Crystal record: Sn2PbS2I2 (C2/m)

This crystal was modelled from Pb3S2I2 (C2/m) by replacing 66.7% of the Pb by Sn in an ordered pattern.

Structure relaxed by r2SCAN in our DFT code. Relaxed separately: the hybrid HSE06 (VASP) and PBEsol (our DFT code).

Computing times, on virtual CPUs of a shared Intel Xeon server
Method | k-points | One run
r2SCAN (our DFT code) | 7×7×3 | 2.2 min on 1 CPU
PBEsol (our DFT code) | 7×7×3 | 89 s on 1 CPU
SCAN+rVV10 (VASP) | 7×7×3 | not given
HISS (our DFT code) | 4×4×2 | 2.4 min on 1 CPU
HSE06 (VASP) | 4×4×2 | not given
One run is the wall time to compute the 7-atom cell from scratch, at fixed geometry with those k-points, plus any analysis of its bands, orbitals and charges, which differs between methods. Semilocal runs correct the energies, forces and stresses of HISS (our DFT code) and HSE06 (VASP) for a coarse k-mesh, and a single run's time leaves them out.

Spin-orbit coupling is left out of the properties listed below, though the crystal holds I and Pb. The formation energy's elemental references include the I2 molecule and the S8 molecule. The HSE06 k-mesh is coarse, which can put its gap about 0.05 eV off.

The crystal is monoclinic (C2/m). Its primitive cell in JSON:
{"lattice_angstrom": [[6.8654, -2.1333, -0.0285], [6.8654, 2.1333, -0.0285], [-1.3184, 0.0, 8.5636]], "species": ["S", "S", "I", "I", "Pb", "Sn", "Sn"], "fractional": [[0.3577, 0.3577, 0.0582], [0.6423, 0.6423, 0.9418], [0.1195, 0.1195, 0.3479], [0.8805, 0.8805, 0.6521], [0.0, 0.0, 0.0], [0.2381, 0.2381, 0.7949], [0.7619, 0.7619, 0.2051]]}

Property | Method and value
Band gap (eV) | r2SCAN gives 1.62, HSE06 gives 1.94, PBEsol gives 1.04
Formation energy (eV/atom) | r2SCAN gives −0.629, HSE06 gives −0.538, PBEsol gives −0.595
Volume per atom (Å³) | r2SCAN gives 35.81, HSE06 gives 36.28, PBEsol gives 33.20
Harmonic-mean hole mass (m_e) | r2SCAN gives 0.42
Long-wavelength refractive index | r2SCAN gives 2.72

In r2SCAN the gap is direct; the conduction edge is mainly Pb p and Sn p.

At 0 K, r2SCAN finds no imaginary vibration at the zone centre, though PBEsol finds almost no stiffness against one strain. Its r2SCAN energy of mixing from Pb3S2I2 and Sn3S2I2 in the C2/m structure is −9 meV/atom.